TaNbGaB (Cm)

TaNbGaB was built from Ta2GaC (R3m) by replacing C by B, then replacing 50% of the Ta by Nb in an ordered pattern.

r2SCAN: meta-GGA DFT (our DFT code), gave the structure
HSE06: hybrid DFT (our DFT code), relaxed for itself
PBEsol: plane-wave DFT (our DFT code), relaxed for itself

Computing times, on virtual CPUs of a shared AMD EPYC server
Method | k-points | One run
r2SCAN (our DFT code) | 12×7×12 | 4.8 min on 1 CPU
PBEsol (our DFT code) | 12×7×12 | 3 min on 1 CPU
r2SCAN+D3(BJ) (our DFT code) | 12×7×12 | 1.9 min on 2 CPUs
MS-PBEl (VASP) | 12×7×12 | not given
HISS (our DFT code) | 10×6×10 | 3.2 min on 8 CPUs
HSE06 (our DFT code) | 10×6×10 | 3.8 min on 8 CPUs
One run is the wall time to compute the 8-atom cell from scratch, at fixed geometry with those k-points, plus any analysis of its bands, orbitals and charges, which differs between methods.

HSE06 tends to make a metal's bands too wide and its moments too large, so a GGA is often nearer to measurement. The density of states is a broadened average over interpolated bands, and can be 20% or more from the value at the Fermi level itself.

{"space_group": "Cm (No. 8)", "abc_angstrom": [13.879, 3.173, 5.499], "angles": [90, 97.61, 90], "sites": [["B", "2a", 0.0889, 0, 0.6967], ["B", "2a", 0.5889, 0, 0.196], ["Ga", "2a", 0.8404, 0, 0.2808], ["Ga", "2a", 0.3409, 0, 0.7793], ["Ta", "2a", 0.9981, 0, 0.9998], ["Nb", "2a", 0.498, 0, 0.4987], ["Nb", "2a", 0.6822, 0, 0.894], ["Ta", "2a", 0.1814, 0, 0.3942]]}

At 0 K, r2SCAN finds no imaginary vibration at the zone centre.

Property | Method and value
Formation energy (eV/atom) | r2SCAN gives −0.509, HSE06 gives −0.575, PBEsol gives −0.487
Volume per atom (Å³) | r2SCAN gives 15.00, HSE06 gives 14.94, PBEsol gives 14.75
Bulk modulus (GPa) | PBEsol gives 176
Density of states within 0.4 eV of E_F (states/eV per atom) | r2SCAN gives 0.32, HSE06 gives 0.27, PBEsol gives 0.34
Shear modulus (GPa) | PBEsol gives 109
Debye temperature from elasticity (K) | PBEsol gives 445

It has no band gap in r2SCAN, and the states at the Fermi level are mainly Nb d and Ta d. It has none in HISS or HSE06 either.